Relaxed structures: GaAl2PAs2

Biaxial strain was applied to GaAl2PAs2 in the (0001) plane. Positive strain is tensile. Indices refer to the conventional cell of the ordered crystal (P3m1). The atoms and the rest of the lattice relaxed, so that the only stress is the imposed one.

GaAl2PAs2 (P3m1), -1.2% biaxial strain in the (0001) plane, relaxed in PBEsol (ABINIT):
{"group": "P3m1", "cell": {"a": 3.913, "c": 9.77}, "sites": [["Al", "1b", "1/3", "2/3", 0.0061], ["Al", "1c", "2/3", "1/3", 0.6655], ["As", "1b", "1/3", "2/3", 0.7546], ["As", "1c", "2/3", "1/3", 0.4144], ["Ga", "1a", 0, 0, 0.3256], ["P", "1a", 0, 0, 0.0838]]}

GaAl2PAs2 (P3m1), -2.4% biaxial strain in the (0001) plane, relaxed in PBEsol (ABINIT):
{"group": "P3m1", "cell": {"a": 3.866, "c": 9.833}, "sites": [["Al", "1b", "1/3", "2/3", 0.0052], ["Al", "1c", "2/3", "1/3", 0.6644], ["As", "1b", "1/3", "2/3", 0.7557], ["As", "1c", "2/3", "1/3", 0.4152], ["Ga", "1a", 0, 0, 0.3246], ["P", "1a", 0, 0, 0.0849]]}

GaAl2PAs2 (P3m1), -3.6% biaxial strain in the (0001) plane, relaxed in PBEsol (ABINIT):
{"group": "P3m1", "cell": {"a": 3.818, "c": 9.899}, "sites": [["Al", "1b", "1/3", "2/3", 0.0043], ["Al", "1c", "2/3", "1/3", 0.6632], ["As", "1b", "1/3", "2/3", 0.7568], ["As", "1c", "2/3", "1/3", 0.4161], ["Ga", "1a", 0, 0, 0.3236], ["P", "1a", 0, 0, 0.086]]}

GaAl2PAs2 (P3m1), -3.6% biaxial strain in the (0001) plane, other dimensions held, relaxed in PBEsol (ABINIT):
{"group": "P3m1", "cell": {"a": 3.818, "c": 9.709}, "sites": [["Al", "1b", "1/3", "2/3", 0.0051], ["Al", "1c", "2/3", "1/3", 0.6641], ["As", "1b", "1/3", "2/3", 0.756], ["As", "1c", "2/3", "1/3", 0.4155], ["Ga", "1a", 0, 0, 0.3244], ["P", "1a", 0, 0, 0.0849]]}
